Relaxed structures: SrPb

In SrPb, every Pb atom was replaced by Hg or Bi. Each began in the structure of SrPb, and the atoms and the lattice relaxed within its symmetry.

SrHg (Cmcm), relaxed in PBEsol (VASP):
{"group": "Cmcm", "cell": {"a": 4.192, "b": 11.954, "c": 5.109}, "sites": [["Hg", "4c", 0, 0.4205, 0.25], ["Sr", "4c", 0, 0.1392, 0.25]]}

SrBi (Cmcm), unstable to distortion according to a learned potential, relaxed in PBEsol (VASP):
{"group": "Cmcm", "cell": {"a": 4.812, "b": 12.57, "c": 4.732}, "sites": [["Bi", "4c", 0, 0.403, 0.75], ["Sr", "4c", 0, 0.1297, 0.75]]}

SrHg (Cmcm), held on the lattice of SrPb, relaxed in PBEsol (VASP):
{"group": "Cmcm", "cell": {"a": 5.038, "b": 12.189, "c": 4.612}, "sites": [["Hg", "4c", 0, 0.4206, 0.75], ["Sr", "4c", 0, 0.1421, 0.75]]}
